Crystal record: Pb2GeSi3C3Sn3 (Cm)

This crystal was derived from GeSiCSn (Cm; itself made from SiC by substitution) by replacing 66.7% of the Ge by Pb in an ordered pattern.

Method
The geometry is from r2SCAN (VASP, 520 eV cutoff) under symmetry constraints. Values from LDA (VASP) follow a separate relaxation.

Computing times, on virtual CPUs of a shared server
Method | k-points | Work | Runs | Total CPU time
r2SCAN (VASP) | 8×4×8 | 4 cells of 12 atoms, relaxed | 30 | 17 h
LDA (VASP) | 8×4×8 | 4 cells of 12 atoms, relaxed | 73 | 19 h
MS2 (VASP) | 8×4×8 | 4 cells of 12 atoms, fixed geometry | 13 | 4.2 h
This crystal was computed as one of a series. A total includes any relaxation, mostly from another method's geometry, and further runs for band edges, spin states, other properties or references, whose cells and meshes can differ.

The cell's proportions changed by 28% as it relaxed. A machine-learned potential finds that this structure, once disturbed, distorts and gains at least 22 meV per atom. In a related crystal, the density of states within 0.4 eV of E_F still moved on a denser k-mesh. The formation energy's elemental references include diamond-cubic C. The density of states is a broadened average over interpolated bands, and can be 20% or more from the value at the Fermi level itself.

Properties
Property | Method and value
Formation energy (eV/atom) | r2SCAN gives 0.552, LDA gives 0.566
Volume per atom (Å³) | r2SCAN gives 21.49, LDA gives 20.66
Density of states within 0.4 eV of E_F (states/eV per atom) | r2SCAN gives 0.20, LDA gives 0.24

It has no band gap in r2SCAN.

Stability
At 0 K, the machine-learned potential SevenNet-0 finds a vibration that is very soft or unstable. In r2SCAN it is unstable against its elements.

Structure
{"space_group": "Cm (No. 8)", "abc_angstrom": [18.165, 3.384, 8.811], "angles": [90, 107.82, 90], "sites": [["C", "2a", 0.0113, 0, 0.9874], ["C", "2a", 0.6693, 0, 0.2922], ["C", "2a", 0.6397, 0, 0.9304], ["Si", "2a", 0.7098, 0, 0.1257], ["Si", "2a", 0.4195, 0, 0.4476], ["Si", "2a", 0.0923, 0, 0.8959], ["Pb", "2a", 0.3317, 0, 0.1419], ["Ge", "2a", 0.3441, 0, 0.6269], ["Pb", "2a", 0.046, 0, 0.56], ["Sn", "2a", 0.0858, 0, 0.2473], ["Sn", "2a", 0.7167, 0, 0.5628], ["Sn", "2a", 0.4338, 0, 0.932]]}